Relaxed structures: NbZr2O6

Biaxial strain was applied to NbZr2O6 in the (11-20) plane. Positive strain is tensile. Indices refer to the conventional cell of the ordered crystal (P-3m1). On the cubic axes of the simpler crystal in which Zr and Nb aren't told apart, (11-20) is of the type {110}. The atoms and the rest of the lattice relaxed, so that the only stress is the imposed one.

NbZr2O6 (P-3m1), -1% biaxial strain in the (11-20) plane, relaxed in PBE (VASP):
{"group": "C2/m", "cell": {"a": 6.16, "b": 3.629, "c": 8.71, "beta": 90.0}, "sites": [["Nb", "2a", 0, 0, 0], ["O", "4i", 0.0006, 0, 0.7546], ["O", "4i", 0.1652, 0.5, 0.9242], ["O", "4i", 0.168, 0.5, 0.4155], ["Zr", "4i", 0.1664, 0.5, 0.6695]]}

NbZr2O6 (P-3m1), -0.5% biaxial strain in the (11-20) plane, relaxed in PBE (VASP):
{"group": "C2/m", "cell": {"a": 6.191, "b": 3.611, "c": 8.754, "beta": 90.0}, "sites": [["Nb", "2a", 0, 0, 0], ["O", "4i", 0.0003, 0, 0.7549], ["O", "4i", 0.1659, 0.5, 0.9239], ["O", "4i", 0.1674, 0.5, 0.4157], ["Zr", "4i", 0.1665, 0.5, 0.6695]]}

NbZr2O6 (P-3m1), +0.5% biaxial strain in the (11-20) plane, relaxed in PBE (VASP):
{"group": "C2/m", "cell": {"a": 6.254, "b": 3.574, "c": 8.842, "beta": 90.0}, "sites": [["Nb", "2a", 0, 0, 0], ["O", "4i", 0.0002, 0, 0.2444], ["O", "4i", 0.166, 0.5, 0.416], ["O", "4i", 0.1675, 0.5, 0.923], ["Zr", "4i", 0.1668, 0.5, 0.6696]]}

NbZr2O6 (P-3m1), +1% biaxial strain in the (11-20) plane, relaxed in PBE (VASP):
{"group": "C2/m", "cell": {"a": 6.285, "b": 3.555, "c": 8.886, "beta": 90.0}, "sites": [["Nb", "2a", 0, 0, 0], ["O", "4i", 0.0004, 0, 0.2441], ["O", "4i", 0.1653, 0.5, 0.4161], ["O", "4i", 0.1683, 0.5, 0.9226], ["Zr", "4i", 0.167, 0.5, 0.6696]]}

NbZr2O6 (P-3m1), +1% biaxial strain in the (11-20) plane, other dimensions held, relaxed in PBE (VASP):
{"group": "C2/m", "cell": {"a": 6.285, "b": 3.593, "c": 8.886, "beta": 90.0}, "sites": [["Nb", "2a", 0, 0, 0], ["O", "4i", 0.0002, 0, 0.2444], ["O", "4i", 0.1661, 0.5, 0.4158], ["O", "4i", 0.1674, 0.5, 0.9231], ["Zr", "4i", 0.1668, 0.5, 0.6697]]}
